Relaxed structures: Ge3Si3P4As2

Sheets with different numbers of layers were taken from layered Ge3Si3P4As2, stacked as in the bulk. Each sheet stands free in vacuum, and its atoms and in-plane lattice relaxed.

A sheet of Ge3Si3P4As2 (Cm), 1 layer, relaxed in PBE+D3(BJ) (GPAW):
12
Lattice="10.6301 -0.0142 0 -0.6099 3.563 0 0 0 17.9497" pbc="T T F"
P 8.027 1.374 6.489
As 4.354 2.579 7.051
P 0.79 0.135 7.266
Ge 6.727 2.985 7.61
Si 9.833 1.683 7.812
Si 4.332 0.742 8.579
Ge 2.075 0.355 9.268
Si 6.54 2.953 10.01
Ge 9.718 1.663 10.219
P 5.541 0.948 10.511
P 1.351 2.065 10.728
As 8.38 3.268 11.482

A sheet of Ge3Si3P4As2 (Cm), 2 layers, relaxed in PBE+D3(BJ) (GPAW):
24
Lattice="10.6929 -0.0106 0 -0.6122 3.5769 0 0 0 24.28" pbc="T T F"
P 8.07 1.381 6.429
As 4.371 2.589 6.991
P 0.79 0.135 7.19
Ge 6.755 2.997 7.534
Si 9.894 1.693 7.734
Si 4.349 0.744 8.517
Ge 2.082 0.356 9.194
Si 6.572 2.966 9.926
Ge 9.762 1.671 10.132
P 5.586 0.956 10.434
P 1.336 2.07 10.642
As 8.424 3.283 11.385
P 3.789 2.489 12.886
As 0.753 0.129 13.481
P 7.164 1.226 13.688
Ge 3.125 0.535 14.017
Si 5.581 2.796 14.225
Si 0.086 1.856 14.995
Ge 8.504 1.456 15.657
Si 2.918 0.499 16.413
Ge 5.499 2.782 16.63
P 1.309 2.065 16.919
P 7.772 3.171 17.111
As 4.766 0.816 17.883
